Relaxed structures: SrNbNO2

The crystal structure of SrNbNO2 was changed from Ima2 to P4mm, I4/mcm or P4/mmm. The composition was held, and the atoms and the lattice relaxed within each structure's symmetry.

SrNbNO2 (Ima2), relaxed in r2SCAN (VASP):
{"group": "Ima2", "cell": {"a": 8.001, "b": 5.77, "c": 5.829}, "sites": [["N", "4b", 0.25, 0.2229, 0.7413], ["Nb", "4b", 0.25, 0.0135, 0.5022], ["O", "4a", 0, 0, 0.4551], ["O", "4b", 0.25, 0.7213, 0.673], ["Sr", "4a", 0, 0, 0.0012]]}

SrNbNO2 (Ima2), relaxed in PBEsol (Quantum ESPRESSO):
{"group": "Ima2", "cell": {"a": 7.964, "b": 5.728, "c": 5.775}, "sites": [["N", "4b", 0.25, 0.2209, 0.7457], ["Nb", "4b", 0.25, 0.0123, 0.5], ["O", "4a", 0, 0, 0.4556], ["O", "4b", 0.25, 0.7157, 0.6704], ["Sr", "4a", 0, 0, 0.0011]]}

SrNbNO2 (Ima2), relaxed in WC (GPAW):
{"group": "Ima2", "cell": {"a": 7.955, "b": 5.732, "c": 5.783}, "sites": [["N", "4b", 0.25, 0.2221, 0.743], ["Nb", "4b", 0.25, 0.0126, 0.5011], ["O", "4a", 0, 0, 0.4554], ["O", "4b", 0.25, 0.7185, 0.6719], ["Sr", "4a", 0, 0, 0.0013]]}

SrNbNO2 (Ima2), relaxed in vdW-DF3-opt2 (Quantum ESPRESSO):
{"group": "Ima2", "cell": {"a": 8.017, "b": 5.755, "c": 5.801}, "sites": [["N", "4b", 0.25, 0.2201, 0.746], ["Nb", "4b", 0.25, 0.0125, 0.5006], ["O", "4a", 0, 0, 0.456], ["O", "4b", 0.25, 0.7154, 0.6705], ["Sr", "4a", 0, 0, 0.9997]]}

SrNbNO2 (Ima2), relaxed in MS2 (VASP):
{"group": "Ima2", "cell": {"a": 8.075, "b": 5.785, "c": 5.839}, "sites": [["N", "4b", 0.25, 0.2201, 0.7454], ["Nb", "4b", 0.25, 0.0122, 0.5005], ["O", "4a", 0, 0, 0.4545], ["O", "4b", 0.25, 0.7144, 0.671], ["Sr", "4a", 0, 0, 0.0014]]}

SrNbNO2 (Ima2), relaxed in revPBE0 (VASP):
{"group": "Ima2", "cell": {"a": 7.972, "b": 5.793, "c": 5.877}, "sites": [["N", "4b", 0.25, 0.2236, 0.7374], ["Nb", "4b", 0.25, 0.0142, 0.5055], ["O", "4a", 0, 0, 0.4529], ["O", "4b", 0.25, 0.7263, 0.6721], ["Sr", "4a", 0, 0, 0.005]]}

SrNbNO2 (Ima2), relaxed in vdW-DF (SIESTA):
{"group": "Ima2", "cell": {"a": 8.125, "b": 5.873, "c": 5.957}, "sites": [["N", "4b", 0.25, 0.2223, 0.742], ["Nb", "4b", 0.25, 0.014, 0.5049], ["O", "4a", 0, 0, 0.4545], ["O", "4b", 0.25, 0.7225, 0.6694], ["Sr", "4a", 0, 0, 0.002]]}

SrNbNO2 (P4mm), relaxed in r2SCAN (VASP):
{"group": "P4mm", "cell": {"a": 3.943, "c": 4.499}, "sites": [["N", "1b", 0.5, 0.5, 0.8983], ["Nb", "1b", 0.5, 0.5, 0.4975], ["O", "2c", 0, 0.5, 0.4045], ["Sr", "1a", 0, 0, 0.0156]]}

SrNbNO2 (P4mm), relaxed in PBEsol (Quantum ESPRESSO):
{"group": "P4mm", "cell": {"a": 3.937, "c": 4.373}, "sites": [["N", "1b", 0.5, 0.5, 0.9082], ["Nb", "1b", 0.5, 0.5, 0.4919], ["O", "2c", 0, 0.5, 0.4057], ["Sr", "1a", 0, 0, 0.0088]]}

SrNbNO2 (P4mm), relaxed in vdW-DF3-opt2 (Quantum ESPRESSO):
{"group": "P4mm", "cell": {"a": 3.963, "c": 4.388}, "sites": [["N", "1b", 0.5, 0.5, 0.9082], ["Nb", "1b", 0.5, 0.5, 0.4928], ["O", "2c", 0, 0.5, 0.4064], ["Sr", "1a", 0, 0, 0.0066]]}

SrNbNO2 (P4mm), relaxed in MS2 (VASP):
{"group": "P4mm", "cell": {"a": 3.987, "c": 4.427}, "sites": [["N", "1b", 0.5, 0.5, 0.908], ["Nb", "1b", 0.5, 0.5, 0.4938], ["O", "2c", 0, 0.5, 0.4035], ["Sr", "1a", 0, 0, 0.0116]]}

SrNbNO2 (P4mm), relaxed in revPBE0 (VASP):
{"group": "P4mm", "cell": {"a": 3.902, "c": 4.743}, "sites": [["N", "1b", 0.5, 0.5, 0.8809], ["Nb", "1b", 0.5, 0.5, 0.5053], ["O", "2c", 0, 0.5, 0.4004], ["Sr", "1a", 0, 0, 0.0334]]}

SrNbNO2 (P4mm), relaxed in vdW-DF (SIESTA):
{"group": "P4mm", "cell": {"a": 3.973, "c": 4.766}, "sites": [["N", "1b", 0.5, 0.5, 0.8869], ["Nb", "1b", 0.5, 0.5, 0.5041], ["O", "2c", 0, 0.5, 0.4009], ["Sr", "1a", 0, 0, 0.0276]]}

SrNbNO2 (I4/mcm), unstable to distortion according to a learned potential, relaxed in r2SCAN (VASP):
{"group": "I4/mcm", "cell": {"a": 5.64, "c": 8.188}, "sites": [["N", "4a", 0, 0, 0.25], ["Nb", "4c", 0, 0, 0], ["O", "8h", 0.2016, 0.2984, 0.5], ["Sr", "4b", 0, 0.5, 0.25]]}

SrNbNO2 (I4/mcm), unstable to distortion according to a learned potential, relaxed in PBEsol (Quantum ESPRESSO):
{"group": "I4/mcm", "cell": {"a": 5.586, "c": 8.183}, "sites": [["N", "4a", 0, 0, 0.25], ["Nb", "4c", 0, 0, 0], ["O", "8h", 0.1963, 0.3037, 0.5], ["Sr", "4b", 0, 0.5, 0.25]]}

SrNbNO2 (I4/mcm), unstable to distortion according to a learned potential, relaxed in vdW-DF3-opt2 (Quantum ESPRESSO):
{"group": "I4/mcm", "cell": {"a": 5.622, "c": 8.213}, "sites": [["N", "4a", 0, 0, 0.25], ["Nb", "4c", 0, 0, 0], ["O", "8h", 0.1965, 0.3035, 0.5], ["Sr", "4b", 0, 0.5, 0.25]]}

SrNbNO2 (I4/mcm), unstable to distortion according to a learned potential, relaxed in MS2 (VASP):
{"group": "I4/mcm", "cell": {"a": 5.667, "c": 8.247}, "sites": [["N", "4a", 0, 0, 0.25], ["Nb", "4c", 0, 0, 0], ["O", "8h", 0.1964, 0.3036, 0.5], ["Sr", "4b", 0, 0.5, 0.25]]}

SrNbNO2 (I4/mcm), unstable to distortion according to a learned potential, relaxed in HSE06 (VASP):
{"group": "I4/mcm", "cell": {"a": 5.624, "c": 8.134}, "sites": [["N", "4a", 0, 0, 0.25], ["Nb", "4c", 0, 0, 0], ["O", "8h", 0.2048, 0.2952, 0.5], ["Sr", "4b", 0, 0.5, 0.25]]}

SrNbNO2 (I4/mcm), unstable to distortion according to a learned potential, relaxed in revPBE0 (VASP):
{"group": "I4/mcm", "cell": {"a": 5.651, "c": 8.149}, "sites": [["N", "4a", 0, 0, 0.25], ["Nb", "4c", 0, 0, 0], ["O", "8h", 0.2068, 0.2932, 0.5], ["Sr", "4b", 0, 0.5, 0.25]]}

SrNbNO2 (I4/mcm), unstable to distortion according to a learned potential, relaxed in vdW-DF (SIESTA):
{"group": "I4/mcm", "cell": {"a": 5.744, "c": 8.292}, "sites": [["N", "4a", 0, 0, 0.25], ["Nb", "4c", 0, 0, 0], ["O", "8h", 0.2031, 0.2969, 0.5], ["Sr", "4b", 0, 0.5, 0.25]]}

SrNbNO2 (P4/mmm), unstable to distortion according to a learned potential, relaxed in WC (GPAW):
{"group": "P4/mmm", "cell": {"a": 4.005, "c": 4.058}, "sites": [["N", "1c", 0.5, 0.5, 0], ["Nb", "1d", 0.5, 0.5, 0.5], ["O", "2e", 0, 0.5, 0.5], ["Sr", "1a", 0, 0, 0]]}

SrNbNO2 (P4/mmm), unstable to distortion according to a learned potential, relaxed in vdW-DF3-opt2 (Quantum ESPRESSO):
{"group": "P4/mmm", "cell": {"a": 4.032, "c": 4.072}, "sites": [["N", "1c", 0.5, 0.5, 0], ["Nb", "1d", 0.5, 0.5, 0.5], ["O", "2e", 0, 0.5, 0.5], ["Sr", "1a", 0, 0, 0]]}

SrNbNO2 (P4/mmm), unstable to distortion according to a learned potential, relaxed in MS2 (VASP):
{"group": "P4/mmm", "cell": {"a": 4.064, "c": 4.095}, "sites": [["N", "1c", 0.5, 0.5, 0], ["Nb", "1d", 0.5, 0.5, 0.5], ["O", "2e", 0, 0.5, 0.5], ["Sr", "1a", 0, 0, 0]]}

SrNbNO2 (P4/mmm), unstable to distortion according to a learned potential, relaxed in HSE06 (VASP):
{"group": "P4/mmm", "cell": {"a": 4.015, "c": 4.047}, "sites": [["N", "1c", 0.5, 0.5, 0], ["Nb", "1d", 0.5, 0.5, 0.5], ["O", "2e", 0, 0.5, 0.5], ["Sr", "1a", 0, 0, 0]]}

SrNbNO2 (P4/mmm), unstable to distortion according to a learned potential, relaxed in revPBE0 (VASP):
{"group": "P4/mmm", "cell": {"a": 4.031, "c": 4.056}, "sites": [["N", "1c", 0.5, 0.5, 0], ["Nb", "1d", 0.5, 0.5, 0.5], ["O", "2e", 0, 0.5, 0.5], ["Sr", "1a", 0, 0, 0]]}

SrNbNO2 (P4/mmm), unstable to distortion according to a learned potential, relaxed in vdW-DF (SIESTA):
{"group": "P4/mmm", "cell": {"a": 4.102, "c": 4.119}, "sites": [["N", "1c", 0.5, 0.5, 0], ["Nb", "1d", 0.5, 0.5, 0.5], ["O", "2e", 0, 0.5, 0.5], ["Sr", "1a", 0, 0, 0]]}
